Trigonal MnGeSeTe from first principles

MnGeSeTe was modelled from SnGeSeTe (R3m; itself made from GeTe by substitution) by replacing Sn by Mn.

VASP relaxed the cell in PBEsol, with PBE PAW potentials (Mn_pv, Ge_d, Se, Te), a 500 eV cutoff, Gaussian smearing of 0.1 eV. A copy was also relaxed with the machine-learned potential MACE-MPA-0.

Computing times, on virtual CPUs of a shared server
Method | k-points | One run
PBEsol (VASP) | 10×10×10 | 4.2 min on 1 CPU
MACE-MPA-0 | n/a | under 1 s on 1 CPU
One run is the wall time to compute the 4-atom cell from scratch, at fixed geometry with those k-points, plus any analysis of its bands, orbitals and charges, which differs between methods.

The density of states is a broadened average over interpolated bands, and can be 20% or more from the value at the Fermi level itself. The orbitals' densities at the program's own Fermi level add up to more than the PBEsol density of states. Two such values in three are over 10% too low, and some by half. The formation energy's elemental references include antiferromagnetic fcc Mn. The Fermi velocity is from interpolated bands, which at times puts it 10 to 20% too low. Bulk MnGeSeTe was computed with parallel spins. At its relaxed geometry under PBEsol, the lower of two antiparallel starts ends about 70 meV per magnetic atom lower, so the moment, gap and stability given are not the ground state's.

Formation energy (eV/atom): PBEsol gives −0.111, MACE-MPA-0 gives −0.199
Spin moment per atom (μB): PBEsol gives 1.20
Volume per atom (Å³): PBEsol gives 22.16, MACE-MPA-0 gives 23.95
Bulk modulus (GPa): MACE-MPA-0 gives 43
Density of states at E_F (states/eV per atom): PBEsol gives 0.33
Mean Fermi velocity (10⁵ m/s): PBEsol gives 3.7

It has no band gap in PBEsol, and the states at the Fermi level are mainly Mn d. Local-orbital PBE in the program CP2K disagrees on the density of states at E_F, giving 0.06 states/eV per atom.

At 0 K, MACE-MPA-0 finds no imaginary vibration in a supercell of 16 atoms.

The crystal is trigonal (R3m). Its primitive cell in fractional coordinates:
a, b, c = 3.971, 3.971, 6.883 Å; α, β, γ = 106.76°, 106.76°, 60°
Ge 0.5044 0.5044 0.5132
Se 0.2566 0.2566 0.7697
Mn 0.9923 0.9923 0.9769
Te 0.7467 0.7467 0.2402